Relaxed structures: Ca2Pd

In Ca2Pd, one Pd atom in 9 (site 2 of 2) was replaced by Ni, Zn or Ag. All runs used one cell of 27 atoms, in which the atoms and the lattice relaxed.

Ca2Pd (P31m), relaxed in r2SCAN:
{"group": "P31m", "cell": {"a": 7.948, "c": 4.424}, "sites": [["Ca", "3c", 0, 0.4114, 0.0001], ["Ca", "3c", 0, 0.7429, 0.5], ["Pd", "1a", 0, 0, 0.9998], ["Pd", "2b", "1/3", "2/3", 0.5]]}

Ca2Pd (P31m), relaxed in PBEsol:
{"group": "P31m", "cell": {"a": 7.872, "c": 4.346}, "sites": [["Ca", "3c", 0, 0.4109, 0.0001], ["Ca", "3c", 0, 0.7432, 0.5], ["Pd", "1a", 0, 0, 0.9999], ["Pd", "2b", "1/3", "2/3", 0.4998]]}

Ca2Pd (P31m), relaxed in r2SCAN+rVV10:
{"group": "P31m", "cell": {"a": 7.911, "c": 4.395}, "sites": [["Ca", "3c", 0, 0.4117, 0.9999], ["Ca", "3c", 0, 0.7429, 0.5], ["Pd", "1a", 0, 0, 0.0002], ["Pd", "2b", "1/3", "2/3", 0.5]]}

Ca2Pd (P31m), relaxed in HSE06:
{"group": "P31m", "cell": {"a": 8.028, "c": 4.475}, "sites": [["Ca", "3c", 0, 0.4104, 0.9998], ["Ca", "3c", 0, 0.7432, 0.5], ["Pd", "1a", 0, 0, 0.0003], ["Pd", "2b", "1/3", "2/3", 0.5]]}

Ni substituting for Pd (site 2 of 2) in Ca2Pd (P31m), 1 in 9, relaxed in r2SCAN:
{"group": "R3", "cell": {"a": 13.732, "c": 13.276}, "sites": [["Ca", "9b", 0.059, 0.8641, 0.3329], ["Ca", "9b", 0.059, 0.8633, 0.9999], ["Ca", "9b", 0.0593, 0.8628, 0.6671], ["Ca", "9b", 0.1708, 0.4187, 0.5], ["Ca", "9b", 0.1717, 0.4186, 0.1667], ["Ca", "9b", 0.173, 0.4217, 0.8333], ["Ni", "3a", 0, 0, 0.1669], ["Pd", "3a", 0, 0, 0.4995], ["Pd", "3a", 0, 0, 0.834], ["Pd", "9b", 0.0001, 0.3333, 0.0001], ["Pd", "9b", 0.0001, 0.6669, 0.8334]]}

Ni substituting for Pd (site 2 of 2) in Ca2Pd (P31m), 1 in 9, relaxed in PBEsol:
{"group": "R3", "cell": {"a": 13.597, "c": 13.045}, "sites": [["Ca", "9b", 0.0591, 0.8643, 0.9997], ["Ca", "9b", 0.0593, 0.8634, 0.6663], ["Ca", "9b", 0.0597, 0.8627, 0.3338], ["Ca", "9b", 0.1706, 0.4187, 0.1664], ["Ca", "9b", 0.1715, 0.4185, 0.8336], ["Ca", "9b", 0.1729, 0.4219, 0.4999], ["Ni", "3a", 0, 0, 0.8336], ["Pd", "3a", 0, 0, 0.1667], ["Pd", "3a", 0, 0, 0.5002], ["Pd", "9b", 0, 0.6664, 0.1667], ["Pd", "9b", 0.0001, 0.3338, 0.3333]]}

Ni substituting for Pd (site 2 of 2) in Ca2Pd (P31m), 1 in 9, relaxed in r2SCAN+rVV10:
{"group": "R3", "cell": {"a": 13.668, "c": 13.194}, "sites": [["Ca", "9b", 0.0588, 0.8639, 0.9996], ["Ca", "9b", 0.0588, 0.8632, 0.6665], ["Ca", "9b", 0.0591, 0.8626, 0.3337], ["Ca", "9b", 0.1708, 0.4188, 0.1666], ["Ca", "9b", 0.1717, 0.4187, 0.8334], ["Ca", "9b", 0.173, 0.4218, 0.5], ["Ni", "3a", 0, 0, 0.8334], ["Pd", "3a", 0, 0, 0.1663], ["Pd", "3a", 0, 0, 0.5006], ["Pd", "9b", 0, 0.3335, 0.3334], ["Pd", "9b", 0.0001, 0.6669, 0.5]]}

Ni substituting for Pd (site 2 of 2) in Ca2Pd (P31m), 1 in 9, relaxed in HSE06:
{"group": "R3", "cell": {"a": 13.864, "c": 13.443}, "sites": [["Ca", "9b", 0.0594, 0.8647, 0.3334], ["Ca", "9b", 0.0598, 0.8634, 0.9993], ["Ca", "9b", 0.0602, 0.8627, 0.6671], ["Ca", "9b", 0.1705, 0.4187, 0.4996], ["Ca", "9b", 0.1715, 0.4184, 0.1672], ["Ca", "9b", 0.1732, 0.4223, 0.8331], ["Ni", "3a", 0, 0, 0.1672], ["Pd", "3a", 0, 0, 0.5004], ["Pd", "3a", 0, 0, 0.8332], ["Pd", "9b", 0.0001, 0.3341, 0.6667], ["Pd", "9b", 0.0001, 0.6664, 0.5]]}

Zn substituting for Pd (site 2 of 2) in Ca2Pd (P31m), 1 in 9, relaxed in r2SCAN:
{"group": "R3", "cell": {"a": 13.86, "c": 13.275}, "sites": [["Ca", "9b", 0.0578, 0.8656, 0.6669], ["Ca", "9b", 0.0601, 0.8574, 0], ["Ca", "9b", 0.0617, 0.8557, 0.3331], ["Ca", "9b", 0.1669, 0.4149, 0.8323], ["Ca", "9b", 0.1721, 0.4221, 0.1637], ["Ca", "9b", 0.1734, 0.4204, 0.5038], ["Pd", "3a", 0, 0, 0.4944], ["Pd", "3a", 0, 0, 0.8404], ["Pd", "9b", 0, 0.6674, 0.1666], ["Pd", "9b", 0.0047, 0.3361, 0.3333], ["Zn", "3a", 0, 0, 0.1667]]}

Zn substituting for Pd (site 2 of 2) in Ca2Pd (P31m), 1 in 9, relaxed in PBEsol:
{"group": "R3", "cell": {"a": 13.734, "c": 13.04}, "sites": [["Ca", "9b", 0.0577, 0.8655, 0.3336], ["Ca", "9b", 0.0604, 0.8568, 0.6664], ["Ca", "9b", 0.0619, 0.8553, 0], ["Ca", "9b", 0.1668, 0.415, 0.4987], ["Ca", "9b", 0.1718, 0.4222, 0.8302], ["Ca", "9b", 0.1728, 0.4203, 0.1708], ["Pd", "3a", 0, 0, 0.1605], ["Pd", "3a", 0, 0, 0.5076], ["Pd", "9b", 0, 0.6675, 0.8333], ["Pd", "9b", 0.0048, 0.3358, 0.9999], ["Zn", "3a", 0, 0, 0.833]]}

Zn substituting for Pd (site 2 of 2) in Ca2Pd (P31m), 1 in 9, relaxed in r2SCAN+rVV10:
{"group": "R3", "cell": {"a": 13.795, "c": 13.198}, "sites": [["Ca", "9b", 0.0575, 0.8653, 0.6668], ["Ca", "9b", 0.0599, 0.8574, 0.9999], ["Ca", "9b", 0.0614, 0.8559, 0.3332], ["Ca", "9b", 0.1671, 0.415, 0.8323], ["Ca", "9b", 0.1721, 0.422, 0.1637], ["Ca", "9b", 0.1733, 0.4204, 0.5038], ["Pd", "3a", 0, 0, 0.494], ["Pd", "3a", 0, 0, 0.8405], ["Pd", "9b", 0.0001, 0.6673, 0.1666], ["Pd", "9b", 0.0047, 0.3361, 0.3333], ["Zn", "3a", 0, 0, 0.1667]]}

Zn substituting for Pd (site 2 of 2) in Ca2Pd (P31m), 1 in 9, relaxed in HSE06:
{"group": "R3", "cell": {"a": 14.019, "c": 13.408}, "sites": [["Ca", "9b", 0.0583, 0.8665, 0.667], ["Ca", "9b", 0.0608, 0.8571, 0.0006], ["Ca", "9b", 0.0629, 0.8543, 0.3323], ["Ca", "9b", 0.1659, 0.414, 0.8323], ["Ca", "9b", 0.1722, 0.423, 0.1628], ["Ca", "9b", 0.1736, 0.4205, 0.5045], ["Pd", "3a", 0, 0, 0.4938], ["Pd", "3a", 0, 0, 0.8413], ["Pd", "9b", 0.0009, 0.6667, 0.8331], ["Pd", "9b", 0.0058, 0.3368, 0.3332], ["Zn", "3a", 0, 0, 0.1675]]}

Ag substituting for Pd (site 2 of 2) in Ca2Pd (P31m), 1 in 9, relaxed in r2SCAN:
{"group": "R3", "cell": {"a": 13.876, "c": 13.237}, "sites": [["Ag", "3a", 0, 0, 0.1668], ["Ca", "9b", 0.0579, 0.8652, 0.6666], ["Ca", "9b", 0.06, 0.8577, 0.9995], ["Ca", "9b", 0.0612, 0.8564, 0.3338], ["Ca", "9b", 0.1668, 0.4143, 0.8322], ["Ca", "9b", 0.1715, 0.4214, 0.1645], ["Ca", "9b", 0.173, 0.4202, 0.5031], ["Pd", "3a", 0, 0, 0.4965], ["Pd", "3a", 0, 0, 0.8384], ["Pd", "9b", 0.0001, 0.6678, 0.1666], ["Pd", "9b", 0.0036, 0.3351, 0.3333]]}

Ag substituting for Pd (site 2 of 2) in Ca2Pd (P31m), 1 in 9, relaxed in PBEsol:
{"group": "R3", "cell": {"a": 13.74, "c": 13.01}, "sites": [["Ag", "3a", 0, 0, 0.8335], ["Ca", "9b", 0.058, 0.8651, 0.3333], ["Ca", "9b", 0.0603, 0.8577, 0.6661], ["Ca", "9b", 0.0613, 0.8564, 0.0005], ["Ca", "9b", 0.1668, 0.4144, 0.4989], ["Ca", "9b", 0.1714, 0.4214, 0.831], ["Ca", "9b", 0.1726, 0.4201, 0.1698], ["Pd", "3a", 0, 0, 0.1627], ["Pd", "3a", 0, 0, 0.5053], ["Pd", "9b", 0.0001, 0.6677, 0.8333], ["Pd", "9b", 0.0036, 0.335, 0.9999]]}

Ag substituting for Pd (site 2 of 2) in Ca2Pd (P31m), 1 in 9, relaxed in r2SCAN+rVV10:
{"group": "R3", "cell": {"a": 13.808, "c": 13.158}, "sites": [["Ag", "3a", 0, 0, 0.167], ["Ca", "9b", 0.0577, 0.8649, 0.6666], ["Ca", "9b", 0.0598, 0.8576, 0.9995], ["Ca", "9b", 0.0609, 0.8566, 0.3338], ["Ca", "9b", 0.167, 0.4144, 0.8322], ["Ca", "9b", 0.1716, 0.4213, 0.1645], ["Ca", "9b", 0.173, 0.4202, 0.503], ["Pd", "3a", 0, 0, 0.4959], ["Pd", "3a", 0, 0, 0.8385], ["Pd", "9b", 0.0001, 0.6678, 0.1666], ["Pd", "9b", 0.0035, 0.3351, 0.3333]]}

Ag substituting for Pd (site 2 of 2) in Ca2Pd (P31m), 1 in 9, relaxed in HSE06:
{"group": "R3", "cell": {"a": 14.034, "c": 13.369}, "sites": [["Ag", "3a", 0, 0, 0.1671], ["Ca", "9b", 0.0584, 0.866, 0.6667], ["Ca", "9b", 0.0608, 0.8574, 0.9999], ["Ca", "9b", 0.0622, 0.8554, 0.3331], ["Ca", "9b", 0.166, 0.4137, 0.8321], ["Ca", "9b", 0.1715, 0.4221, 0.1639], ["Ca", "9b", 0.173, 0.4202, 0.5037], ["Pd", "3a", 0, 0, 0.4965], ["Pd", "3a", 0, 0, 0.8389], ["Pd", "9b", 0.0001, 0.668, 0.1665], ["Pd", "9b", 0.0043, 0.3355, 0.3332]]}
